BaCaPd4Bi4 (I4/mmm)

This crystal was built from BaPd2As2 (P4/mmm) by replacing 50% of the Ba by Ca in an ordered pattern, then replacing As by Bi.

Method
Structure relaxed by r2SCAN in the program VASP. Also run on that structure: LDA (GPAW). Relaxed separately: PBEsol (VASP) and the machine-learned potential PET-OMAD-S.

Computing times, on virtual CPUs of a shared Intel Xeon server
Method | k-points | One run
r2SCAN (VASP) | 6×6×6 | not given
r2SCAN (GPAW) | 6×6×6 | 7.8 min on 8 CPUs
PBEsol (VASP) | 6×6×6 | not given
LDA (GPAW) | 6×6×6 | 3.8 min on 4 CPUs
MS2 (GPAW) | 6×6×6 | 7.1 min on 8 CPUs
PET-OMAD-S | n/a | under 1 s on 1 CPU
One run is the wall time to compute the 10-atom cell from scratch, at fixed geometry with those k-points, plus any analysis of its bands, orbitals and charges, which differs between methods.

A machine-learned potential finds that this structure, once disturbed, distorts and gains at least 63 meV per atom. The density of states is a broadened average over interpolated bands, and can be 20% or more from the value at the Fermi level itself.

Structure
The crystal is tetragonal (I4/mmm). Its primitive cell in POSCAR format:
BaCaPd4Bi4
1.0
-4.5426 4.5426 0
-4.5426 -4.5426 0
4.5426 0 6.4453
Bi Pd Ca Ba
4 4 1 1
Direct
0.3749 0.8749 0.7497
0.8749 0.3749 0.7497
0.1251 0.6251 0.2503
0.6251 0.1251 0.2503
0 0 0.5
0.5 0.5 0.5
0.5 0 0.5
0 0.5 0.5
0 0 0
0.5 0.5 0

Properties
Property | r2SCAN | PBEsol | PET-OMAD-S | LDA
Formation energy (eV/atom) | −0.478 | −0.427 | −0.436 | n/a
Volume per atom (Å³) | 26.60 | 25.62 | 25.41 | n/a
Bulk modulus (GPa) | n/a | n/a | 59 | n/a
Density of states at E_F (states/eV per atom) | 0.45 | 0.55 | n/a | 0.54

It has no band gap in r2SCAN, and the states at the Fermi level are mainly Pd d and Bi p.

Stability
At 0 K, PET-OMAD-S finds it unstable, with imaginary vibration at the zone centre (down to 42i cm⁻¹).